Relaxed structures: HfTiSe2Te2

In HfTiSe2Te2, every Hf atom was replaced by Zr or Sn. Each began in the structure of HfTiSe2Te2, and the atoms and the lattice relaxed within its symmetry.

HfTiSe2Te2 (P3m1), relaxed in rVV10 (our DFT code):
{"group": "P3m1", "cell": {"a": 3.8, "c": 12.94}, "sites": [["Hf", "1a", 0, 0, 0.4919], ["Se", "1b", "1/3", "2/3", 0.3728], ["Se", "1b", "1/3", "2/3", 0.8813], ["Te", "1c", "2/3", "1/3", 0.1271], ["Te", "1c", "2/3", "1/3", 0.6398], ["Ti", "1a", 0, 0, 0.9871]]}

HfTiSe2Te2 (P3m1), relaxed in LDA (Quantum ESPRESSO):
{"group": "P3m1", "cell": {"a": 3.645, "c": 12.475}, "sites": [["Hf", "1a", 0, 0, 0.4918], ["Se", "1b", "1/3", "2/3", 0.3681], ["Se", "1b", "1/3", "2/3", 0.8772], ["Te", "1c", "2/3", "1/3", 0.1308], ["Te", "1c", "2/3", "1/3", 0.6448], ["Ti", "1a", 0, 0, 0.9874]]}

HfTiSe2Te2 (P3m1), relaxed in HSE06+D3(BJ) (our DFT code):
{"group": "P3m1", "cell": {"a": 3.684, "c": 12.339}, "sites": [["Hf", "1a", 0, 0, 0.4922], ["Se", "1b", "1/3", "2/3", 0.367], ["Se", "1b", "1/3", "2/3", 0.8772], ["Te", "1c", "2/3", "1/3", 0.1306], ["Te", "1c", "2/3", "1/3", 0.6447], ["Ti", "1a", 0, 0, 0.9882]]}

ZrTiSe2Te2 (P3m1), relaxed in r2SCAN+D3(BJ) (our DFT code):
{"group": "P3m1", "cell": {"a": 3.771, "c": 12.848}, "sites": [["Se", "1b", "1/3", "2/3", 0.3723], ["Se", "1b", "1/3", "2/3", 0.8836], ["Te", "1c", "2/3", "1/3", 0.1255], ["Te", "1c", "2/3", "1/3", 0.6396], ["Ti", "1a", 0, 0, 0.9877], ["Zr", "1a", 0, 0, 0.4913]]}

ZrTiSe2Te2 (P3m1), relaxed in rVV10 (our DFT code):
{"group": "P3m1", "cell": {"a": 3.804, "c": 12.928}, "sites": [["Se", "1b", "1/3", "2/3", 0.37], ["Se", "1b", "1/3", "2/3", 0.8821], ["Te", "1c", "2/3", "1/3", 0.1277], ["Te", "1c", "2/3", "1/3", 0.6416], ["Ti", "1a", 0, 0, 0.9877], ["Zr", "1a", 0, 0, 0.4909]]}

ZrTiSe2Te2 (P3m1), relaxed in HSE06+D3(BJ) (our DFT code):
{"group": "P3m1", "cell": {"a": 3.685, "c": 12.305}, "sites": [["Se", "1b", "1/3", "2/3", 0.3644], ["Se", "1b", "1/3", "2/3", 0.8778], ["Te", "1c", "2/3", "1/3", 0.1317], ["Te", "1c", "2/3", "1/3", 0.646], ["Ti", "1a", 0, 0, 0.9888], ["Zr", "1a", 0, 0, 0.4912]]}

SnTiSe2Te2 (P3m1), relaxed in r2SCAN+D3(BJ) (our DFT code):
{"group": "P3m1", "cell": {"a": 3.819, "c": 12.903}, "sites": [["Se", "1b", "1/3", "2/3", 0.3707], ["Se", "1b", "1/3", "2/3", 0.8861], ["Sn", "1a", 0, 0, 0.4933], ["Te", "1c", "2/3", "1/3", 0.1242], ["Te", "1c", "2/3", "1/3", 0.6375], ["Ti", "1a", 0, 0, 0.9882]]}

SnTiSe2Te2 (P3m1), relaxed in rVV10 (our DFT code):
{"group": "P3m1", "cell": {"a": 3.879, "c": 12.913}, "sites": [["Se", "1b", "1/3", "2/3", 0.364], ["Se", "1b", "1/3", "2/3", 0.8866], ["Sn", "1a", 0, 0, 0.4902], ["Te", "1c", "2/3", "1/3", 0.1277], ["Te", "1c", "2/3", "1/3", 0.6418], ["Ti", "1a", 0, 0, 0.9896]]}

SnTiSe2Te2 (P3m1), relaxed in LDA (Quantum ESPRESSO):
{"group": "P3m1", "cell": {"a": 3.737, "c": 12.384}, "sites": [["Se", "1b", "1/3", "2/3", 0.3599], ["Se", "1b", "1/3", "2/3", 0.883], ["Sn", "1a", 0, 0, 0.4895], ["Te", "1c", "2/3", "1/3", 0.1318], ["Te", "1c", "2/3", "1/3", 0.6451], ["Ti", "1a", 0, 0, 0.9906]]}

SnTiSe2Te2 (P3m1), relaxed in HSE06+D3(BJ) (our DFT code):
{"group": "P3m1", "cell": {"a": 3.76, "c": 12.291}, "sites": [["Se", "1b", "1/3", "2/3", 0.3642], ["Se", "1b", "1/3", "2/3", 0.8808], ["Sn", "1a", 0, 0, 0.4929], ["Te", "1c", "2/3", "1/3", 0.1304], ["Te", "1c", "2/3", "1/3", 0.6421], ["Ti", "1a", 0, 0, 0.9896]]}

SnTiSe2Te2 (P3m1), relaxed in rev-vdW-DF2 (CP2K):
{"group": "P3m1", "cell": {"a": 3.856, "c": 12.968}, "sites": [["Se", "1b", "1/3", "2/3", 0.3646], ["Se", "1b", "1/3", "2/3", 0.8872], ["Sn", "1a", 0, 0, 0.4901], ["Te", "1c", "2/3", "1/3", 0.1266], ["Te", "1c", "2/3", "1/3", 0.642], ["Ti", "1a", 0, 0, 0.9895]]}
